Relaxed structures: Cd6S3Se2Te

Hydrostatic pressure was applied to Cd6S3Se2Te. The atoms and the lattice relaxed at each pressure.

Cd6S3Se2Te (P4/mmm), at 2 GPa, relaxed in PBE (VASP):
{"group": "P4/mmm", "cell": {"a": 3.995, "c": 16.925}, "sites": [["Cd", "1a", 0, 0, 0], ["Cd", "1d", 0.5, 0.5, 0.5], ["Cd", "2g", 0, 0, 0.3361], ["Cd", "2h", 0.5, 0.5, 0.1757], ["S", "1b", 0, 0, 0.5], ["S", "2g", 0, 0, 0.1722], ["Se", "2h", 0.5, 0.5, 0.337], ["Te", "1c", 0.5, 0.5, 0]]}

Cd6S3Se2Te (P4/mmm), at 4 GPa, relaxed in PBE (VASP):
{"group": "P4/mmm", "cell": {"a": 3.96, "c": 16.774}, "sites": [["Cd", "1a", 0, 0, 0], ["Cd", "1d", 0.5, 0.5, 0.5], ["Cd", "2g", 0, 0, 0.3359], ["Cd", "2h", 0.5, 0.5, 0.1753], ["S", "1b", 0, 0, 0.5], ["S", "2g", 0, 0, 0.1717], ["Se", "2h", 0.5, 0.5, 0.3369], ["Te", "1c", 0.5, 0.5, 0]]}

Cd6S3Se2Te (P4/mmm), at 6 GPa, relaxed in PBE (VASP):
{"group": "P4/mmm", "cell": {"a": 3.93, "c": 16.642}, "sites": [["Cd", "1a", 0, 0, 0], ["Cd", "1d", 0.5, 0.5, 0.5], ["Cd", "2g", 0, 0, 0.3358], ["Cd", "2h", 0.5, 0.5, 0.175], ["S", "1b", 0, 0, 0.5], ["S", "2g", 0, 0, 0.1713], ["Se", "2h", 0.5, 0.5, 0.3367], ["Te", "1c", 0.5, 0.5, 0]]}

Cd6S3Se2Te (P4/mmm), at 8 GPa, relaxed in PBE (VASP):
{"group": "P4/mmm", "cell": {"a": 3.902, "c": 16.523}, "sites": [["Cd", "1a", 0, 0, 0], ["Cd", "1d", 0.5, 0.5, 0.5], ["Cd", "2g", 0, 0, 0.3357], ["Cd", "2h", 0.5, 0.5, 0.1747], ["S", "1b", 0, 0, 0.5], ["S", "2g", 0, 0, 0.171], ["Se", "2h", 0.5, 0.5, 0.3367], ["Te", "1c", 0.5, 0.5, 0]]}
